Relaxed structures: ZrTaCoSi2

In ZrTaCoSi2, one Co atom in 5 was replaced by Fe, Zn or Pt. All runs used one cell of 25 atoms, in which the atoms and the lattice relaxed.

Fe substituting for Co in ZrTaCoSi2 (I-4m2), 1 in 5, spin-polarized, relaxed in PBEsol:
{"group": "I-4", "cell": {"a": 8.426, "c": 10.937}, "sites": [["Co", "8g", 0.0993, 0.2003, 0.2499], ["Fe", "2d", 0, 0.5, 0.75], ["Si", "4e", 0, 0, 0.1054], ["Si", "8g", 0.1004, 0.7012, 0.6042], ["Si", "8g", 0.1004, 0.7007, 0.394], ["Ta", "2c", 0, 0.5, 0.25], ["Ta", "8g", 0.0995, 0.2016, 0.7503], ["Zr", "2b", 0, 0, 0.5], ["Zr", "8g", 0.0998, 0.6991, 0]]}

Fe substituting for Co in ZrTaCoSi2 (I-4m2), 1 in 5, spin-polarized, relaxed in r2SCAN (doubtful):
{"group": "I-4", "cell": {"a": 8.506, "c": 11.0}, "sites": [["Co", "8g", 0.1019, 0.1999, 0.2497], ["Fe", "2d", 0, 0.5, 0.75], ["Si", "4e", 0, 0, 0.1048], ["Si", "8g", 0.0995, 0.7002, 0.3948], ["Si", "8g", 0.1002, 0.7012, 0.6049], ["Ta", "2c", 0, 0.5, 0.25], ["Ta", "8g", 0.1008, 0.1986, 0.7503], ["Zr", "2b", 0, 0, 0.5], ["Zr", "8g", 0.1, 0.6993, 0.0002]]}

Zn substituting for Co in ZrTaCoSi2 (I-4m2), 1 in 5, spin-polarized, relaxed in PBEsol:
{"group": "I-4", "cell": {"a": 8.416, "c": 11.056}, "sites": [["Co", "8g", 0.1015, 0.1999, 0.2413], ["Si", "4e", 0, 0, 0.1043], ["Si", "8g", 0.0961, 0.7047, 0.3932], ["Si", "8g", 0.1007, 0.7095, 0.6021], ["Ta", "2c", 0, 0.5, 0.25], ["Ta", "8g", 0.1003, 0.2013, 0.7527], ["Zn", "2d", 0, 0.5, 0.75], ["Zr", "2b", 0, 0, 0.5], ["Zr", "8g", 0.1008, 0.7009, 0.0062]]}

Zn substituting for Co in ZrTaCoSi2 (I-4m2), 1 in 5, spin-polarized, relaxed in r2SCAN (doubtful):
{"group": "I-4", "cell": {"a": 8.495, "c": 11.083}, "sites": [["Co", "8g", 0.1004, 0.1993, 0.2466], ["Si", "4e", 0, 0, 0.1046], ["Si", "8g", 0.099, 0.7034, 0.3928], ["Si", "8g", 0.1007, 0.7072, 0.6014], ["Ta", "2c", 0, 0.5, 0.25], ["Ta", "8g", 0.0997, 0.2016, 0.7525], ["Zn", "2d", 0, 0.5, 0.75], ["Zr", "2b", 0, 0, 0.5], ["Zr", "8g", 0.1006, 0.6986, 0.004]]}

Pt substituting for Co in ZrTaCoSi2 (I-4m2), 1 in 5, spin-polarized, relaxed in PBEsol:
{"group": "I-4", "cell": {"a": 8.489, "c": 10.918}, "sites": [["Co", "8g", 0.1037, 0.2029, 0.2373], ["Pt", "2d", 0, 0.5, 0.75], ["Si", "4e", 0, 0, 0.1028], ["Si", "8g", 0.0935, 0.6973, 0.4001], ["Si", "8g", 0.109, 0.7108, 0.6114], ["Ta", "2c", 0, 0.5, 0.25], ["Ta", "8g", 0.1043, 0.1854, 0.7475], ["Zr", "2b", 0, 0, 0.5], ["Zr", "8g", 0.0965, 0.6969, 0.991]]}

Pt substituting for Co in ZrTaCoSi2 (I-4m2), 1 in 5, spin-polarized, relaxed in r2SCAN (doubtful):
{"group": "I-4", "cell": {"a": 8.577, "c": 10.927}, "sites": [["Co", "8g", 0.1026, 0.202, 0.2489], ["Pt", "2d", 0, 0.5, 0.75], ["Si", "4e", 0, 0, 0.1036], ["Si", "8g", 0.0985, 0.6964, 0.398], ["Si", "8g", 0.1054, 0.7048, 0.6094], ["Ta", "2c", 0, 0.5, 0.25], ["Ta", "8g", 0.1031, 0.1875, 0.7478], ["Zr", "2b", 0, 0, 0.5], ["Zr", "8g", 0.0988, 0.6996, 0.9957]]}
